Crystal record: MgNa2SnTe4 (I-4)

This crystal was built from MgAg2SnSe4 (I-4) by replacing Ag by Na, then replacing Se by Te.

Our DFT code relaxed the cell in PBEsol, with our DFT code's soft PAW datasets, plane waves to 420 eV, Gaussian smearing of 0.02 eV. A copy was also relaxed with the hybrid HSE06 (our DFT code), the machine-learned potential PET-OMat-S and r2SCAN (our DFT code).

Computing times, on virtual CPUs of a shared AMD EPYC server
Method | k-points | One run
PBEsol (our DFT code) | 5×5×5 | 59 s on 1 CPU
r2SCAN (our DFT code) | 5×5×5 | 49 s on 1 CPU
MGGAC (VASP) | 5×5×5 | not given
DSH (VASP) | 3×3×3 | not given
HSE06 (our DFT code) | 3×3×3 | 43 s on 2 CPUs
PET-OMat-S | n/a | under 1 s on 1 CPU
One run is the wall time to compute the 8-atom cell from scratch, at fixed geometry with those k-points, plus any analysis of its bands, orbitals and charges, which differs between methods. One run of DSH (VASP) leaves out the run for its permittivity. Semilocal runs correct the energies, forces and stresses of HSE06 (our DFT code) for a coarse k-mesh, and a single run's time leaves them out.

Spin-orbit coupling is left out of the properties listed below, though the crystal holds Te. The HSE06 k-mesh is coarse, which can put its gap about 0.05 eV off.

Property | PBEsol | HSE06 | PET-OMat-S | r2SCAN
Band gap (eV) | 1.22 | 2.26 | n/a | 1.69
Formation energy (eV/atom) | −0.574 | −0.752 | −0.644 | −0.774
Volume per atom (Å³) | 36.04 | 37.95 | 39.07 | 37.59
Mean static permittivity | 10.1 | n/a | n/a | 8.0
Bulk modulus (GPa) | n/a | 20 | 20 | 19
Harmonic-mean electron mass (m_e) | 0.669 | n/a | n/a | 0.803
Harmonic-mean hole mass (m_e) | 0.47 | 0.52 | n/a | 0.54

In PBEsol the gap is indirect; the valence edge is mainly Te p; the conduction edge is mainly Te p and Sn s.

At 0 K, PBEsol finds almost no stiffness against one strain, though r2SCAN finds no imaginary vibration at the zone centre.

data_MgNa2SnTe4
_symmetry_space_group_name_H-M 'I-4'
_symmetry_Int_Tables_number 82
_cell_length_a 7.432
_cell_length_b 7.432
_cell_length_c 10.439
_cell_angle_alpha 90
_cell_angle_beta 90
_cell_angle_gamma 90
loop_
_atom_site_label
_atom_site_fract_x
_atom_site_fract_y
_atom_site_fract_z
Mg1 0 0 0.5
Te1 0.2098 0.2615 0.386
Na1 0 0 0
Na2 0.5 0 0.25
Sn1 0 0.5 0.25

Na has 4 Te at 3.03 to 3.23 Å; Mg has 4 Te at 2.76 Å; Sn has 4 Te at 2.76 Å.